Relaxed structures: WSeTe

In WSeTe, every W atom was replaced by Nb or Mo. Each began in the structure of WSeTe, and the atoms and the lattice relaxed within its symmetry.

NbSeTe (P63mc), relaxed in PBE+D3(BJ) (VASP):
{"group": "P6_3mc", "cell": {"a": 3.519, "c": 13.131}, "sites": [["Nb", "2b", "1/3", "2/3", 0.7581], ["Se", "2b", "1/3", "2/3", 0.3803], ["Te", "2b", "1/3", "2/3", 0.1116]]}
